Relaxed structures: Ba3ZrTi2O9

One point defect at a time was put into Ba3ZrTi2O9: O vacancy (next to 2 Ti); Ba vacancy (site 2 of 2); Zr interstitial. The perfect cell has 30 atoms. Its lattice was held, and the atoms relaxed.

Ba3ZrTi2O9 (Amm2), relaxed in r2SCAN:
{"group": "Amm2", "cell": {"a": 12.042, "b": 5.839, "c": 5.882}, "sites": [["Ba", "2a", 0, 0, 0.0092], ["Ba", "4c", 0.3255, 0, 0.0025], ["O", "2a", 0, 0, 0.4799], ["O", "4c", 0.3232, 0, 0.4833], ["O", "4e", 0.5, 0.2498, 0.7424], ["O", "8f", 0.1628, 0.2389, 0.7301], ["Ti", "4c", 0.1623, 0, 0.5264], ["Zr", "2b", 0.5, 0, 0.4947]]}

Ba3ZrTi2O9 (Amm2), relaxed in PBEsol:
{"group": "Amm2", "cell": {"a": 11.979, "b": 5.793, "c": 5.832}, "sites": [["Ba", "2a", 0, 0, 0.0091], ["Ba", "4c", 0.3252, 0, 0.0027], ["O", "2a", 0, 0, 0.4795], ["O", "4c", 0.3233, 0, 0.4827], ["O", "4e", 0.5, 0.2498, 0.242], ["O", "8f", 0.1628, 0.2407, 0.7316], ["Ti", "4c", 0.1623, 0, 0.5245], ["Zr", "2b", 0.5, 0, 0.4947]]}

Ba3ZrTi2O9 (Amm2), relaxed in r2SCAN+rVV10:
{"group": "Amm2", "cell": {"a": 12.02, "b": 5.814, "c": 5.851}, "sites": [["Ba", "2a", 0, 0, 0.0078], ["Ba", "4c", 0.3254, 0, 0.0015], ["O", "2a", 0, 0, 0.4806], ["O", "4c", 0.3232, 0, 0.4838], ["O", "4e", 0.5, 0.2497, 0.7427], ["O", "8f", 0.1628, 0.24, 0.7313], ["Ti", "4c", 0.1623, 0, 0.5246], ["Zr", "2b", 0.5, 0, 0.4945]]}

A neutral O vacancy (next to 2 Ti) in Ba3ZrTi2O9 (Amm2), 30-atom cell, relaxed in r2SCAN:
{"group": "Pmm2", "cell": {"a": 5.839, "b": 12.042, "c": 5.882}, "sites": [["Ba", "1a", 0, 0, 0.0113], ["Ba", "1c", 0.5, 0, 0.5083], ["Ba", "2g", 0, 0.3254, 0.0038], ["Ba", "2h", 0.5, 0.3255, 0.5024], ["O", "1c", 0.5, 0, 0.9802], ["O", "2f", 0.2501, 0.5, 0.7413], ["O", "2f", 0.251, 0.5, 0.2411], ["O", "2g", 0, 0.3259, 0.4754], ["O", "2h", 0.5, 0.3224, 0.9826], ["O", "4i", 0.237, 0.1597, 0.7299], ["O", "4i", 0.26, 0.1616, 0.2341], ["Ti", "2g", 0, 0.1688, 0.5263], ["Ti", "2h", 0.5, 0.1612, 0.0287], ["Zr", "1b", 0, 0.5, 0.4939], ["Zr", "1d", 0.5, 0.5, 0.9942]]}

A neutral O vacancy (next to 2 Ti) in Ba3ZrTi2O9 (Amm2), 30-atom cell, relaxed in PBEsol:
{"group": "Pmm2", "cell": {"a": 5.793, "b": 11.979, "c": 5.832}, "sites": [["Ba", "1a", 0, 0, 0.0103], ["Ba", "1c", 0.5, 0, 0.5073], ["Ba", "2g", 0, 0.3252, 0.0043], ["Ba", "2h", 0.5, 0.3255, 0.5027], ["O", "1c", 0.5, 0, 0.9773], ["O", "2f", 0.2504, 0.5, 0.2412], ["O", "2f", 0.2505, 0.5, 0.741], ["O", "2g", 0, 0.3256, 0.4753], ["O", "2h", 0.5, 0.3225, 0.9826], ["O", "4i", 0.2382, 0.1598, 0.7308], ["O", "4i", 0.2576, 0.1609, 0.236], ["Ti", "2g", 0, 0.169, 0.5239], ["Ti", "2h", 0.5, 0.161, 0.0273], ["Zr", "1b", 0, 0.5, 0.4941], ["Zr", "1d", 0.5, 0.5, 0.9944]]}

A neutral O vacancy (next to 2 Ti) in Ba3ZrTi2O9 (Amm2), 30-atom cell, relaxed in r2SCAN+rVV10:
{"group": "Pmm2", "cell": {"a": 5.814, "b": 12.02, "c": 5.851}, "sites": [["Ba", "1a", 0, 0, 0.0107], ["Ba", "1c", 0.5, 0, 0.5067], ["Ba", "2g", 0, 0.3254, 0.0028], ["Ba", "2h", 0.5, 0.3256, 0.5013], ["O", "1c", 0.5, 0, 0.9802], ["O", "2f", 0.2499, 0.5, 0.7417], ["O", "2f", 0.2511, 0.5, 0.2417], ["O", "2g", 0, 0.3257, 0.476], ["O", "2h", 0.5, 0.3224, 0.983], ["O", "4i", 0.238, 0.1597, 0.7311], ["O", "4i", 0.2589, 0.1615, 0.2351], ["Ti", "2g", 0, 0.1683, 0.5249], ["Ti", "2h", 0.5, 0.1612, 0.027], ["Zr", "1b", 0, 0.5, 0.4938], ["Zr", "1d", 0.5, 0.5, 0.9941]]}

A neutral Ba vacancy (site 2 of 2) in Ba3ZrTi2O9 (Amm2), 30-atom cell, spin-polarized, relaxed in r2SCAN:
{"group": "Pmm2", "cell": {"a": 5.839, "b": 12.042, "c": 5.882}, "sites": [["Ba", "1c", 0.5, 0, 0.5055], ["Ba", "2g", 0, 0.3171, 0.0031], ["Ba", "2h", 0.5, 0.3262, 0.5016], ["O", "1a", 0, 0, 0.481], ["O", "1c", 0.5, 0, 0.9833], ["O", "2f", 0.2506, 0.5, 0.7419], ["O", "2f", 0.2507, 0.5, 0.2432], ["O", "2g", 0, 0.3227, 0.4827], ["O", "2h", 0.5, 0.323, 0.9855], ["O", "4i", 0.2435, 0.1654, 0.7246], ["O", "4i", 0.2664, 0.164, 0.2338], ["Ti", "2g", 0, 0.1595, 0.528], ["Ti", "2h", 0.5, 0.1609, 0.0261], ["Zr", "1b", 0, 0.5, 0.4947], ["Zr", "1d", 0.5, 0.5, 0.9949]]}

A neutral Ba vacancy (site 2 of 2) in Ba3ZrTi2O9 (Amm2), 30-atom cell, spin-polarized, relaxed in PBEsol (doubtful):
{"group": "Pmm2", "cell": {"a": 5.793, "b": 11.979, "c": 5.832}, "sites": [["Ba", "1c", 0.5, 0, 0.5076], ["Ba", "2g", 0, 0.316, 0.0027], ["Ba", "2h", 0.5, 0.3251, 0.5004], ["O", "1a", 0, 0, 0.4818], ["O", "1c", 0.5, 0, 0.9821], ["O", "2f", 0.2504, 0.5, 0.2423], ["O", "2f", 0.2508, 0.5, 0.7412], ["O", "2g", 0, 0.3231, 0.4821], ["O", "2h", 0.5, 0.3231, 0.9848], ["O", "4i", 0.245, 0.1662, 0.726], ["O", "4i", 0.2648, 0.1648, 0.2365], ["Ti", "2g", 0, 0.1585, 0.5254], ["Ti", "2h", 0.5, 0.1588, 0.0249], ["Zr", "1b", 0, 0.5, 0.4941], ["Zr", "1d", 0.5, 0.5, 0.994]]}

A neutral Ba vacancy (site 2 of 2) in Ba3ZrTi2O9 (Amm2), 30-atom cell, spin-polarized, relaxed in r2SCAN+rVV10:
{"group": "Pmm2", "cell": {"a": 5.814, "b": 12.02, "c": 5.851}, "sites": [["Ba", "1c", 0.5, 0, 0.5043], ["Ba", "2g", 0, 0.3175, 0.0023], ["Ba", "2h", 0.5, 0.3261, 0.5008], ["O", "1a", 0, 0, 0.4801], ["O", "1c", 0.5, 0, 0.9837], ["O", "2f", 0.2505, 0.5, 0.7423], ["O", "2f", 0.2507, 0.5, 0.2434], ["O", "2g", 0, 0.3225, 0.4834], ["O", "2h", 0.5, 0.3229, 0.9859], ["O", "4i", 0.2445, 0.1651, 0.726], ["O", "4i", 0.2652, 0.1639, 0.2346], ["Ti", "2g", 0, 0.1593, 0.5267], ["Ti", "2h", 0.5, 0.1606, 0.0239], ["Zr", "1b", 0, 0.5, 0.4947], ["Zr", "1d", 0.5, 0.5, 0.9947]]}

A neutral Zr interstitial in Ba3ZrTi2O9 (Amm2), 30-atom cell, spin-polarized, relaxed in r2SCAN:
31
Lattice="0 -5.8393 0 -5.8815 0 -0.0121 0.0248 0 -12.042" pbc="T T T"
Zr -4.942 -0.931 -11.384
O -4.693 -4.949 -10.123
O -1.679 -4.176 -10.113
O -0.903 -1.181 -10.114
Zr -5.794 -3.165 -9.925
O -3.913 -1.963 -9.914
Zr -2.694 -0.097 -9.919
O -2.866 -5.821 -7.927
O -0.038 -3.004 -7.92
Ba -2.895 -2.98 -7.726
Ba -5.853 -0.044 -7.746
O -4.452 -4.358 -5.963
O -4.446 -1.443 -6.042
O -1.513 -1.441 -5.953
O -1.505 -4.37 -5.877
Ti -0.016 -2.894 -5.92
Ti -2.988 -0.006 -5.928
Ba -0.124 -5.743 -4.107
Ba -3.04 -2.85 -4.083
O -5.861 -2.735 -4.007
O -3.162 -0.046 -3.998
O -1.751 -4.153 -2.309
Ti -3.277 -5.718 -2.136
O -4.515 -4.235 -2.074
Ti -0.151 -2.615 -2.128
O -1.646 -1.388 -2.069
O -4.678 -1.221 -1.768
Ba -0.63 -5.245 -0.692
Ba -2.908 -2.988 -0.251
O -5.838 -2.834 -0.022
O -3.05 -0.077 -0.018

A neutral Zr interstitial in Ba3ZrTi2O9 (Amm2), 30-atom cell, spin-polarized, relaxed in PBEsol:
31
Lattice="0 -5.7933 0 -5.8318 0 -0.012 0.0247 0 -11.9788" pbc="T T T"
Zr -4.902 -0.923 -11.361
O -4.624 -4.914 -10.053
O -1.664 -4.146 -10.053
O -0.89 -1.197 -10.053
Zr -5.738 -3.149 -9.876
O -3.88 -1.95 -9.865
Zr -2.669 -0.105 -9.869
O -2.834 -5.777 -7.873
O -0.039 -2.987 -7.868
Ba -2.871 -2.957 -7.688
Ba -5.799 -0.05 -7.714
O -4.413 -1.43 -6.01
O -4.415 -4.324 -5.929
Ti -0.021 -2.871 -5.89
O -1.499 -1.429 -5.918
Ti -2.962 0 -5.896
O -1.493 -4.331 -5.84
Ba -0.124 -5.693 -4.084
Ba -3.026 -2.815 -4.056
O -5.815 -2.71 -3.979
O -3.135 -0.039 -3.974
O -1.741 -4.101 -2.315
Ti -3.253 -5.66 -2.109
O -4.485 -4.197 -2.066
Ti -0.163 -2.593 -2.101
O -1.634 -1.369 -2.063
O -4.633 -1.221 -1.789
Ba -0.635 -5.201 -0.696
Ba -2.884 -2.962 -0.223
O -5.791 -2.829 -0.032
O -3.013 -0.074 -0.027

A neutral Zr interstitial in Ba3ZrTi2O9 (Amm2), 30-atom cell, spin-polarized, relaxed in r2SCAN+rVV10:
31
Lattice="0 -5.8143 0 -5.8506 0 -0.012 0.0248 0 -12.0199" pbc="T T T"
Zr -4.91 -0.932 -11.374
O -4.667 -4.93 -10.106
O -1.681 -4.149 -10.089
O -0.895 -1.175 -10.1
Zr -5.762 -3.151 -9.906
O -3.89 -1.958 -9.89
Zr -2.682 -0.099 -9.9
O -2.853 -5.796 -7.909
O -0.038 -2.989 -7.902
Ba -2.881 -2.966 -7.713
Ba -5.821 -0.045 -7.736
O -4.428 -4.341 -5.952
O -4.424 -1.436 -6.03
O -1.497 -4.351 -5.866
Ti -0.019 -2.881 -5.909
O -1.504 -1.435 -5.942
Ti -2.973 -0.003 -5.917
Ba -0.121 -5.719 -4.093
Ba -3.027 -2.834 -4.075
O -5.832 -2.724 -4.001
O -3.144 -0.043 -3.993
O -1.738 -4.134 -2.311
Ti -3.249 -5.696 -2.131
O -4.495 -4.209 -2.072
Ti -0.149 -2.615 -2.123
O -1.645 -1.378 -2.067
O -4.649 -1.221 -1.763
Ba -0.626 -5.224 -0.687
Ba -2.891 -2.977 -0.245
O -5.817 -2.827 -0.025
O -3.029 -0.066 -0.021
